Relaxed structures: PdSn

Films of PdSn with (010) faces were cut to different thicknesses. Each has the bulk's composition, and bare surfaces. The in-plane lattice was held at the bulk's, and all atoms relaxed.

The (010) surface of PdSn (Pnma), 3.9 Å film, relaxed in PBEsol (GPAW):
8
Lattice="6.2984 0 0 0 6.12 0 0 0 14.9509" pbc="T T F"
Sn 3.149 1.53 5.942
Sn 0 4.59 5.942
Pd 1.574 0 7.475
Pd 4.724 0 7.475
Pd 1.575 3.06 7.475
Pd 4.724 3.06 7.475
Sn 0 1.53 9.009
Sn 3.149 4.59 9.009

The (010) surface of PdSn (Pnma), 5.9 Å film, relaxed in PBEsol (GPAW):
12
Lattice="6.2984 0 0 0 6.12 0 0 0 16.9018" pbc="T T F"
Sn 2.628 1.126 6.509
Sn 0.521 4.186 6.509
Pd 5.115 0.105 6.633
Pd 4.332 3.165 6.633
Sn 5.74 1.908 8.451
Pd 1.958 2.974 8.451
Sn 3.707 4.968 8.451
Pd 1.191 6.034 8.451
Pd 5.115 0.105 10.269
Pd 4.332 3.165 10.269
Sn 2.628 1.126 10.393
Sn 0.521 4.186 10.393

The (010) surface of PdSn (Pnma), 7.8 Å film, relaxed in PBEsol (GPAW):
16
Lattice="6.2984 0 0 0 6.12 0 0 0 18.8528" pbc="T T F"
Sn 2.62 1.067 6.429
Sn 0.53 4.127 6.429
Pd 5.115 0.068 6.653
Pd 4.333 3.128 6.653
Pd 1.958 2.957 8.381
Pd 1.191 6.017 8.381
Sn 5.712 1.879 8.489
Sn 3.736 4.939 8.489
Sn 2.563 1.181 10.363
Sn 0.587 4.241 10.363
Pd 5.108 0.103 10.472
Pd 4.34 3.163 10.472
Pd 1.966 2.992 12.2
Pd 1.184 6.052 12.2
Sn 5.769 1.993 12.424
Sn 3.679 5.053 12.424
